Relaxed structures: Al2O3

One point defect at a time was put into Al2O3: O vacancy (site 1 of 3); Al vacancy (4-fold site). The perfect cell has 30 atoms. Its lattice was held, and the atoms relaxed.

A neutral O vacancy (site 1 of 3) in Al2O3 (C2/m), 30-atom cell, relaxed in r2SCAN (VASP):
29
Lattice="1.3453 -2.9082 -5.4523 4.5528 -1.4541 5.4351 -5.8981 -4.3622 0.0171" pbc="T T T"
O 0.939 -4.361 -4.001
Al -3.128 -5.821 -3.719
O -1.276 -5.795 -3.083
O 2.641 -2.9 -2.37
O -3.286 -4.362 -2.347
Al -1.428 -7.268 -1.725
Al -1.5 -4.362 -1.746
O 0.41 -1.492 -1.402
Al 1.287 -5.687 -1.131
Al -4.585 -4.362 -1.102
Al 1.289 -3.038 -1.134
O -1.697 -5.79 -0.597
O 4.18 -4.366 -0.604
O -1.694 -2.931 -0.589
O 1.733 -5.816 0.591
O -4.154 -4.364 0.601
O 1.744 -2.906 0.587
Al -1.331 -5.814 1.118
Al 4.56 -4.365 1.105
Al -1.33 -2.908 1.125
O -0.41 -7.273 1.403
O -0.4 -4.361 1.401
Al 1.432 -4.355 1.725
Al 1.45 -1.456 1.727
O -2.616 -5.815 2.365
O 3.278 -4.384 2.36
O 1.297 -2.917 3.087
Al 3.126 -2.911 3.711
O -0.935 -4.324 4.043

A neutral Al vacancy (4-fold site) in Al2O3 (C2/m), 30-atom cell, spin-polarized, relaxed in r2SCAN (VASP):
29
Lattice="1.3453 -2.9082 -5.4523 4.5528 -1.4541 5.4351 -5.8981 -4.3622 0.0171" pbc="T T T"
O 0.942 -4.355 -4.018
Al -3.062 -5.797 -3.68
O -1.272 -5.82 -3.11
O -3.244 -4.366 -2.33
O 2.621 -2.854 -2.331
Al -1.428 -7.355 -1.795
Al -1.411 -4.325 -1.735
O 0.412 -1.462 -1.483
O 0.387 -4.381 -1.358
Al 1.342 -5.822 -1.081
Al -4.586 -4.359 -1.148
Al 1.328 -2.913 -1.115
O -1.852 -5.839 -0.698
O 4.166 -4.356 -0.561
O -1.708 -2.897 -0.593
O 1.789 -5.812 0.607
O -4.235 -4.33 0.583
O 1.683 -2.934 0.597
Al 4.552 -4.337 1.126
Al -1.341 -2.915 1.112
O -0.311 -7.29 1.392
O -0.336 -4.349 1.397
Al 1.476 -1.46 1.724
Al 1.475 -4.371 1.765
O 3.277 -4.362 2.365
O -2.731 -5.832 2.455
O 1.261 -2.954 3.123
Al 3.102 -2.859 3.682
O -0.949 -4.345 3.994
